Relaxed structures: Si3C

In Si3C, one Si atom in 24 (next to 2 C) was replaced by P or Co. All runs used one cell of 32 atoms, in which the atoms and the lattice relaxed.

P substituting for Si (next to 2 C) in Si3C (P-4m2), 1 in 24, relaxed in PBE (VASP):
{"group": "Fmm2", "cell": {"a": 13.769, "b": 13.817, "c": 9.976}, "sites": [["C", "8c", 0, 0.1206, 0.8719], ["C", "8c", 0, 0.1253, 0.3755], ["C", "16e", 0.2491, 0.1247, 0.376], ["P", "4a", 0, 0, 0.7697], ["Si", "4a", 0, 0, 0.2746], ["Si", "8b", 0.25, 0.25, 0.2743], ["Si", "8c", 0, 0.2499, 0.7732], ["Si", "8d", 0.1254, 0, 0.6269], ["Si", "8d", 0.1258, 0, 0.1252], ["Si", "8d", 0.2499, 0, 0.2767], ["Si", "16e", 0.1237, 0.1257, 0.4765], ["Si", "16e", 0.1247, 0.2493, 0.1242], ["Si", "16e", 0.1259, 0.1238, 0.9753]]}

Co substituting for Si (next to 2 C) in Si3C (P-4m2), 1 in 24, spin-polarized, relaxed in PBE (VASP):
{"group": "Fmm2", "cell": {"a": 12.944, "b": 13.759, "c": 10.346}, "sites": [["C", "8c", 0, 0.1223, 0.3683], ["C", "8c", 0, 0.1393, 0.8788], ["C", "16e", 0.2497, 0.1235, 0.8731], ["Co", "4a", 0, 0, 0.813], ["Si", "4a", 0, 0, 0.2691], ["Si", "8b", 0.25, 0.25, 0.2819], ["Si", "8c", 0, 0.2462, 0.2777], ["Si", "8d", 0.0941, 0, 0.628], ["Si", "8d", 0.1338, 0, 0.1223], ["Si", "8d", 0.2318, 0, 0.7739], ["Si", "16e", 0.1237, 0.1241, 0.9734], ["Si", "16e", 0.1239, 0.1199, 0.474], ["Si", "16e", 0.1279, 0.2483, 0.6184]]}
